Crystal record: NiGaZn2 (P4/mmm)

NiGaZn2 was derived from NiHgZn2 (P4/mmm; itself made from AuZn by substitution) by replacing Hg by Ga.

How was it computed?
Structure relaxed by PBE in the program VASP. Relaxed separately: the machine-learned potential PET-OMat-S.

Computing times, on virtual CPUs of a shared server
Method | k-points | One run
PBE (VASP) | 12×12×5 | 1.8 min on 1 CPU
revTPSS (VASP) | 12×12×5 | 6 min on 2 CPUs
PET-OMat-S | n/a | under 1 s on 1 CPU
One run is the wall time to compute the 4-atom cell from scratch, at fixed geometry with those k-points, plus any analysis of its bands, orbitals and charges, which differs between methods.

A machine-learned potential finds that this structure, once disturbed, distorts and gains at least 6 meV per atom. The density of states is a broadened average over interpolated bands, and can be 20% or more from the value at the Fermi level itself. The properties listed below are for a state with no moment on Ni. The Fermi velocity is from interpolated bands, which at times puts it 10 to 20% too low.

Where are the atoms?
The crystal is tetragonal, P4/mmm (No. 123), with a = 2.741 Å, c = 7.692 Å. Its sites are Ni 1b (0, 0, 1/2); Zn 2h (1/2, 1/2, 0.288); Ga 1a (0, 0, 0).

What does the calculation predict?
Property | Method and value
Formation energy (eV/atom) | PBE gives −0.094, PET-OMat-S gives −0.101
Volume per atom (Å³) | PBE gives 14.45, PET-OMat-S gives 14.49
Density of states at E_F (states/eV per atom) | PBE gives 0.34
Highest phonon at Γ (cm⁻¹) | PBE gives 216, PET-OMat-S gives 218
Mean Fermi velocity (10⁵ m/s) | PBE gives 8.0

It has no band gap in PBE. Local-orbital LDA in the program SIESTA has no result, as it relaxes the parent to another structure.

What is known of its stability?
At 0 K, PBE finds no imaginary vibration at the zone centre, though PET-OMat-S finds it unstable against strain.